Relaxed structures: InGaTe2

In InGaTe2, every Te atom was replaced by S or Se. Each began in the structure of InGaTe2, and the atoms and the lattice relaxed within its symmetry.

InGaTe2 (P4/mmm), relaxed in PBE (our DFT code):
{"group": "P4/mmm", "cell": {"a": 4.32, "c": 6.157}, "sites": [["Ga", "1d", 0.5, 0.5, 0.5], ["In", "1a", 0, 0, 0], ["Te", "1b", 0, 0, 0.5], ["Te", "1c", 0.5, 0.5, 0]]}

InGaTe2 (P4/mmm), relaxed in RPBE (VASP):
{"group": "P4/mmm", "cell": {"a": 4.363, "c": 6.269}, "sites": [["Ga", "1d", 0.5, 0.5, 0.5], ["In", "1a", 0, 0, 0], ["Te", "1b", 0, 0, 0.5], ["Te", "1c", 0.5, 0.5, 0]]}

InGaS2 (P4/mmm), unstable to distortion according to a learned potential, relaxed in PBE (our DFT code):
{"group": "P4/mmm", "cell": {"a": 3.909, "c": 5.467}, "sites": [["Ga", "1d", 0.5, 0.5, 0.5], ["In", "1a", 0, 0, 0], ["S", "1b", 0, 0, 0.5], ["S", "1c", 0.5, 0.5, 0]]}

InGaS2 (P4/mmm), unstable to distortion according to a learned potential, relaxed in r2SCAN (our DFT code):
{"group": "P4/mmm", "cell": {"a": 3.873, "c": 5.394}, "sites": [["Ga", "1d", 0.5, 0.5, 0.5], ["In", "1a", 0, 0, 0], ["S", "1b", 0, 0, 0.5], ["S", "1c", 0.5, 0.5, 0]]}

InGaS2 (P4/mmm), unstable to distortion according to a learned potential, relaxed in RPBE (SIESTA):
{"group": "P4/mmm", "cell": {"a": 3.967, "c": 5.554}, "sites": [["Ga", "1d", 0.5, 0.5, 0.5], ["In", "1a", 0, 0, 0], ["S", "1b", 0, 0, 0.5], ["S", "1c", 0.5, 0.5, 0]]}

InGaSe2 (P4/mmm), relaxed in PBE (our DFT code):
{"group": "P4/mmm", "cell": {"a": 4.057, "c": 5.784}, "sites": [["Ga", "1d", 0.5, 0.5, 0.5], ["In", "1a", 0, 0, 0], ["Se", "1b", 0, 0, 0.5], ["Se", "1c", 0.5, 0.5, 0]]}

InGaSe2 (P4/mmm), relaxed in RPBE (VASP):
{"group": "P4/mmm", "cell": {"a": 4.106, "c": 5.859}, "sites": [["Ga", "1d", 0.5, 0.5, 0.5], ["In", "1a", 0, 0, 0], ["Se", "1b", 0, 0, 0.5], ["Se", "1c", 0.5, 0.5, 0]]}
